Computed properties of YMn3Al3GaO12 (R-3)

This crystal was derived from YMn3Al4O12 (Im-3) by replacing 25% of the Al by Ga in an ordered pattern.

Structure relaxed by HSE06 in a DFT program. Relaxed separately: r2SCAN and the machine-learned potential SevenNet-0.

Computing times, on virtual CPUs of a shared AMD EPYC server
Method | k-points | One run
HSE06 | 3×3×3 | 75 s on 2 CPUs
r2SCAN | 5×5×5 | 1.7 min on 1 CPU
r2SCAN+rVV10 | 5×5×5 | 72 s on 1 CPU
SevenNet-0 | n/a | under 1 s on 1 CPU
PBEsol+DMFT (w2dynamics) | 6×6×6 | not given
One run is the wall time to compute the 20-atom cell from scratch, at fixed geometry with those k-points, plus any analysis of its bands, orbitals and charges, which differs between methods. Semilocal runs correct the energies, forces and stresses of HSE06 for a coarse k-mesh, and a single run's time leaves them out. DMFT's k-points and times are for primitive cells, which can have fewer atoms, and one run covers its bands and all the iterations of its loop.

The formation energy's elemental references include antiferromagnetic fcc Mn. The HSE06 k-mesh is coarse, which can put its gap about 0.05 eV off. Bulk YMn3Al3GaO12 was computed with parallel spins. At its relaxed geometry under PBEsol, one antiparallel start ends about 25 meV per magnetic atom lower, so the moment, gap and stability given are not the ground state's.

data_YMn3Al3GaO12
_symmetry_space_group_name_H-M 'R-3'
_symmetry_Int_Tables_number 148
_cell_length_a 10.197
_cell_length_b 10.197
_cell_length_c 6.23
_cell_angle_alpha 90
_cell_angle_beta 90
_cell_angle_gamma 120
loop_
_atom_site_label
_atom_site_fract_x
_atom_site_fract_y
_atom_site_fract_z
O1 0.1647 0.1457 0.3178
O2 0.0415 0.2616 0.0836
Ga1 0 0 0.5
Al1 0 0.5 0.5
Mn1 0 0.5 0
Y1 0 0 0

Property | HSE06 | r2SCAN | SevenNet-0
Band gap (eV) | 4.45 | 2.73 | n/a
Formation energy (eV/atom) | −2.603 | −2.777 | n/a
Spin moment per atom (μB) | 0.60 | 0.60 | n/a
Volume per atom (Å³) | 9.35 | 9.39 | 9.73
Bulk modulus (GPa) | 230 | 229 | 182
Harmonic-mean hole mass (m_e) | n/a | 3.33 | n/a

PBEsol in a DFT program disagrees on the harmonic-mean hole mass, giving 2.46 m_e. Dynamical mean-field theory (PBEsol+DMFT in w2dynamics; U = 6.8 eV and J = 0.76 eV on Mn d; a static U of 8 eV on O p) describes the paramagnet at 600 K. Such results depend on U and J, and a gap is typically 0.6 eV off. The paramagnet is an insulator, whose states are 64% Mn d just below the gap and 65% just above. It has a gap of about 3.2 eV and unscreened d moments of up to 4.0 μB.

At 0 K, PBEsol in a DFT program finds no imaginary vibration at the zone centre. Its HSE06 energy of mixing from YMn3Al4O12 and YMn3Ga4O12 in the Im-3 structure is +3 meV/atom.